Crystal record: La2SbBr2 (P-3m1)

La2SbBr2 was built from La2PBr2 (P-3m1) by replacing P by Sb.

VASP relaxed the cell in r2SCAN+D3(BJ), with PBE PAW potentials (Br, Sb, La), a 520 eV cutoff, Gaussian smearing of 0.1 eV. That geometry also served for the hybrid HSE06+D3(BJ) (VASP) and the hybrid N12-SX (VASP). A copy was also relaxed with rev-vdW-DF2 (VASP).

Computing times, on virtual CPUs of a shared Intel Xeon server
Method | k-points | One run
r2SCAN+D3(BJ) (VASP) | 10×10×4 | not given
r2SCAN+D3(BJ) (GPAW) | 10×10×4 | 36 min on 8 CPUs
rev-vdW-DF2 (VASP) | 10×10×4 | not given
N12-SX (VASP) | 8×8×4 | not given
HSE06+D3(BJ) (VASP) | 8×8×4 | not given
One run is the wall time to compute the 5-atom cell from scratch, at fixed geometry with those k-points, plus any analysis of its bands, orbitals and charges, which differs between methods. N12-SX (VASP) takes its exact exchange from every second k-point along each axis. HSE06+D3(BJ) (VASP) takes its exact exchange from every second k-point along each axis.

The formation energy's elemental references include the Br2 molecule. HSE06+D3(BJ) tends to make a metal's bands too wide and its moments too large, so a GGA is often nearer to measurement. N12-SX tends to make a metal's bands too wide and its moments too large, so a GGA is often nearer to measurement. N12-SX is a screened hybrid of the Minnesota family, on a nonseparable gradient form that was fitted to molecules and solids. The density of states is a broadened average over interpolated bands, and can be 20% or more from the value at the Fermi level itself.

Formation energy (eV/atom): r2SCAN+D3(BJ) gives −2.001, rev-vdW-DF2 gives −1.790
Volume per atom (Å³): r2SCAN+D3(BJ) gives 34.73, rev-vdW-DF2 gives 34.59
Density of states at E_F (states/eV per atom): r2SCAN+D3(BJ) gives 0.39, HSE06+D3(BJ) gives 0.30, rev-vdW-DF2 gives 0.43, N12-SX gives 0.28

It has no band gap in r2SCAN+D3(BJ), and the states at the Fermi level are mainly La d and La f. It has none in N12-SX or HSE06+D3(BJ) either.

The crystal is trigonal (P-3m1). Its primitive cell in fractional coordinates:
a, b, c = 4.48, 4.48, 9.99 Å; α, β, γ = 90°, 90°, 120°
Sb 0 0 0
Br 0.3333 0.6667 0.6443
Br 0.6667 0.3333 0.3557
La 0.3333 0.6667 0.1832
La 0.6667 0.3333 0.8168